Relaxed structures: W2MoO9

Biaxial strain was applied to W2MoO9 in the (001) plane. Positive strain is tensile. Indices refer to the conventional cell of the ordered crystal (Cmmm). On the hexagonal axes of the simpler crystal in which Mo and W aren't told apart, (001) is of the type {0001}. The atoms and the rest of the lattice relaxed, so that the only stress is the imposed one.

W2MoO9 (Cmmm), unstable to distortion according to a learned potential, relaxed in r2SCAN (VASP):
{"group": "Cmmm", "cell": {"a": 7.404, "b": 12.8, "c": 3.804}, "sites": [["Mo", "2b", 0, 0.5, 0], ["O", "2c", 0, 0.5, 0.5], ["O", "4f", 0.25, 0.25, 0.5], ["O", "4i", 0, 0.2139, 0], ["O", "8p", 0.1777, 0.393, 0], ["W", "4e", 0.25, 0.25, 0]]}

W2MoO9 (Cmmm), -0.75% biaxial strain in the (001) plane, relaxed in r2SCAN (VASP):
{"group": "Cmmm", "cell": {"a": 7.349, "b": 12.704, "c": 3.807}, "sites": [["Mo", "2b", 0, 0.5, 0], ["O", "2c", 0, 0.5, 0.5], ["O", "4f", 0.25, 0.25, 0.5], ["O", "4i", 0, 0.2127, 0], ["O", "8p", 0.1793, 0.3936, 0], ["W", "4e", 0.25, 0.25, 0]]}

W2MoO9 (Cmmm), -0.75% biaxial strain in the (001) plane, relaxed in PBEsol (VASP):
{"group": "Cmmm", "cell": {"a": 7.352, "b": 12.701, "c": 3.806}, "sites": [["Mo", "2b", 0, 0.5, 0], ["O", "2c", 0, 0.5, 0.5], ["O", "4f", 0.25, 0.25, 0.5], ["O", "4i", 0, 0.2129, 0], ["O", "8p", 0.1786, 0.3934, 0], ["W", "4e", 0.25, 0.25, 0]]}

W2MoO9 (Cmmm), -1.5% biaxial strain in the (001) plane, relaxed in r2SCAN (VASP):
{"group": "Cmmm", "cell": {"a": 7.293, "b": 12.608, "c": 3.811}, "sites": [["Mo", "2b", 0, 0.5, 0], ["O", "2c", 0, 0.5, 0.5], ["O", "4f", 0.25, 0.25, 0.5], ["O", "4i", 0, 0.2113, 0], ["O", "8p", 0.181, 0.3942, 0], ["W", "4e", 0.25, 0.25, 0]]}

W2MoO9 (Cmmm), -2.25% biaxial strain in the (001) plane, relaxed in r2SCAN (VASP):
{"group": "Cmmm", "cell": {"a": 7.238, "b": 12.512, "c": 3.814}, "sites": [["Mo", "2b", 0, 0.5, 0], ["O", "2c", 0, 0.5, 0.5], ["O", "4f", 0.25, 0.25, 0.5], ["O", "4i", 0, 0.21, 0], ["O", "8p", 0.1828, 0.3949, 0], ["W", "4e", 0.25, 0.25, 0]]}

W2MoO9 (Cmmm), -2.25% biaxial strain in the (001) plane, relaxed in PBEsol (VASP):
{"group": "Cmmm", "cell": {"a": 7.241, "b": 12.509, "c": 3.813}, "sites": [["Mo", "2b", 0, 0.5, 0], ["O", "2c", 0, 0.5, 0.5], ["O", "4f", 0.25, 0.25, 0.5], ["O", "4i", 0, 0.2101, 0], ["O", "8p", 0.1823, 0.3948, 0], ["W", "4e", 0.25, 0.25, 0]]}

W2MoO9 (Cmmm), -2.25% biaxial strain in the (001) plane, other dimensions held, relaxed in r2SCAN (VASP):
{"group": "Cmmm", "cell": {"a": 7.238, "b": 12.512, "c": 3.804}, "sites": [["Mo", "2b", 0, 0.5, 0], ["O", "2c", 0, 0.5, 0.5], ["O", "4f", 0.25, 0.25, 0.5], ["O", "4i", 0, 0.2099, 0], ["O", "8p", 0.1829, 0.3949, 0], ["W", "4e", 0.25, 0.25, 0]]}

W2MoO9 (Cmmm), -2.25% biaxial strain in the (001) plane, other dimensions held, relaxed in PBEsol (VASP):
{"group": "Cmmm", "cell": {"a": 7.241, "b": 12.509, "c": 3.803}, "sites": [["Mo", "2b", 0, 0.5, 0], ["O", "2c", 0, 0.5, 0.5], ["O", "4f", 0.25, 0.25, 0.5], ["O", "4i", 0, 0.2101, 0], ["O", "8p", 0.1824, 0.3948, 0], ["W", "4e", 0.25, 0.25, 0]]}
